Li4FeNi3O8 (R-3m)

The starting structure is that of Li4MnNi3O8 (R-3m), with Mn replaced by Fe.

Method
VASP relaxed the atoms and the lattice in PBE+U, with PBE PAW potentials (Li_sv, O, Fe_pv, Ni_pv), a 520 eV cutoff, Gaussian smearing of 0.05 eV, U = 5.3 eV on Fe d, U = 6.2 eV on Ni d and 5×5×5 k-points along the computed cell's own vectors. r2SCAN was run once at that geometry, with no U, from the same starting spins. The spins are collinear and spin–orbit coupling is left out, so no moment has an orbital part. An atom's moment is the part within a sphere round it, so the atoms' moments needn't add up to the cell's. In a test, such moments on V to Ni lay typically 0.2 to 0.4 μB from measured ordered moments. In a test, a search of spin orders like the one below ended with antiparallel spins for three in four known antiferromagnets, and with parallel ones for seven in eight ferromagnets.

Computing times, on virtual CPUs of a shared server
Method | k-points | Work | Runs | Total CPU time
PBE+U (VASP) | 5×5×5 | 1 cell of 16 atoms, relaxed | 12 | 3.9 h
r2SCAN (VASP) | 5×5×5 | 1 cell of 16 atoms, fixed geometry | 1 | 29 min
A total includes any relaxation, mostly from another method's geometry, and further runs for band edges, spin states, other properties or references, whose cells and meshes can differ.

A machine-learned potential finds that the relaxed structure, once disturbed, distorts and gains about 9 meV per atom or more. In a metal, r2SCAN tends to overstate moments. The PBE+U formation energy is against the pure elements, each relaxed by the same method but with no U on Fe or Ni. It includes the fitted corrections of Wang et al. (2021) that the Materials Project uses: −0.687 eV for each O, −2.256 eV for each Fe and −2.541 eV for each Ni. In a test on known compounds, such values lay typically 0.05 eV per atom from measured enthalpies, and over 0.18 in one case of ten. It doesn't show whether the crystal is stable against other compounds.

Structure
The crystal is trigonal (R-3m). Its 16-atom cell in extended XYZ format, in Å:
16
Lattice="2.9175 1.6844 4.825 -2.9175 1.6844 4.825 0 -3.3688 4.825" pbc="T T T"
Li -1.459 -0.842 4.825
Li 0 1.684 4.825
Li 0 0 0
Li 1.459 -0.842 4.825
O -1.421 -0.82 8.365
O 1.421 0.82 6.11
O 0 1.641 8.365
O 0 -1.641 6.11
O 0 0 11.023
O 0 0 3.452
O 1.421 -0.82 8.365
O -1.421 0.82 6.11
Fe 0 0 7.238
Ni 1.459 0.842 2.413
Ni 0 -1.684 2.413
Ni -1.459 0.842 2.413

Spin moments in μB, in the same order of atoms:
PBE+U: 0.00 0.00 0.01 0.00 −0.03 −0.03 −0.03 −0.03 −0.22 −0.22 −0.03 −0.03 4.05 1.52 1.52 1.52
r2SCAN: 0.00 0.00 0.00 0.00 0.12 0.12 0.12 0.12 −0.07 −0.07 0.12 0.12 3.71 1.18 1.18 1.18

Results
Property | Method and value
Net spin moment of the 16-atom cell | PBE+U gives 8.00 μB, r2SCAN gives 8.00 μB
Formation energy | PBE+U gives −1.617 eV/atom
Volume | PBE+U gives 8.89 Å³ per atom

In PBE+U the state given has parallel spins, and no gap or one of under 0.1 eV. Its spins started with sizes of 5 μB on Fe and 1 μB on Ni. The crystal was first relaxed from a start with parallel spins, and two other patterns of signs were then tried at that geometry. The first state is the one given. The nearest other had antiparallel spins that don't cancel, with a net moment of 5.39 μB for this cell, and lay 23 meV per atom of Fe or Ni above it. An order that wasn't tried may lie lower. The relaxation kept the symmetry of the atoms and their starting spins. Any distortions of under 0.02 Å were then averaged out.